Relaxed structures: V4GaS8

Films of V4GaS8 with (001) faces were cut to different thicknesses. Each has the bulk's composition, and bare surfaces. The in-plane lattice was held at the bulk's, and all atoms relaxed.

V4GaS8 (F-43m), relaxed in PBEsol (VASP):
{"group": "F-43m", "cell": {"a": 9.507}, "sites": [["Ga", "4a", 0, 0, 0], ["S", "16e", 0.1306, 0.1306, 0.6306], ["S", "16e", 0.1375, 0.1375, 0.1375], ["V", "16e", 0.1039, 0.1039, 0.3961]]}

The (001) surface of V4GaS8 (F-43m), 4.8 Å film, spin-polarized, relaxed in PBEsol (VASP):
13
Lattice="6.7226 0 0 0 6.7226 0 0 0 15.6145" pbc="T T F"
S 0 1.658 6.412
S 0 5.065 6.412
S 3.361 1.461 6.497
S 3.361 5.262 6.497
V 1.498 0 6.969
V 5.225 0 6.969
Ga 3.361 3.361 7.807
V 0 1.498 8.646
V 0 5.225 8.646
S 1.461 3.361 9.117
S 5.262 3.361 9.117
S 1.658 0 9.203
S 5.065 0 9.203

The (001) surface of V4GaS8 (F-43m), 9.5 Å film, relaxed in PBEsol (VASP):
26
Lattice="6.7226 0 0 0 6.7226 0 0 0 20.3681" pbc="T T F"
S 3.361 1.442 6.431
S 3.361 5.28 6.431
S 0 1.684 6.595
S 0 5.038 6.595
V 1.49 0 7.003
V 5.233 0 7.003
Ga 3.361 3.361 7.683
V 0 1.382 8.853
V 0 5.34 8.853
S 1.517 3.361 9.077
S 5.206 3.361 9.077
S 1.77 0 9.165
S 4.953 0 9.165
S 3.361 1.592 11.203
S 3.361 5.131 11.203
S 0 1.844 11.291
S 0 4.878 11.291
V 1.979 3.361 11.515
V 4.744 3.361 11.515
Ga 0 0 12.686
V 3.361 1.872 13.365
V 3.361 4.851 13.365
S 1.677 3.361 13.774
S 5.046 3.361 13.774
S 1.919 0 13.937
S 4.804 0 13.937

The (001) surface of V4GaS8 (F-43m), 14.3 Å film, relaxed in PBEsol (VASP):
39
Lattice="6.7226 0 0 0 6.7226 0 0 0 25.1217" pbc="T T F"
S 3.361 1.445 6.426
S 3.361 5.277 6.426
S 0 1.679 6.581
S 0 5.044 6.581
V 1.495 0 6.997
V 5.228 0 6.997
Ga 3.361 3.361 7.688
V 0 1.379 8.838
V 0 5.343 8.838
S 1.523 3.361 9.083
S 5.2 3.361 9.083
S 1.777 0 9.161
S 4.945 0 9.161
S 3.361 1.607 11.327
S 0 1.857 11.261
S 0 4.866 11.261
S 3.361 5.115 11.327
V 1.969 3.361 11.563
V 4.754 3.361 11.563
Ga 0 0 12.561
V 3.361 1.969 13.558
V 3.361 4.754 13.558
S 1.607 3.361 13.795
S 5.115 3.361 13.795
S 1.857 0 13.861
S 4.866 0 13.861
S 3.361 1.523 16.039
S 0 1.777 15.96
S 0 4.945 15.96
S 3.361 5.2 16.039
V 1.379 0 16.284
V 5.343 0 16.284
Ga 3.361 3.361 17.434
V 0 1.495 18.124
V 0 5.228 18.124
S 1.679 0 18.54
S 5.044 0 18.54
S 1.445 3.361 18.695
S 5.277 3.361 18.695
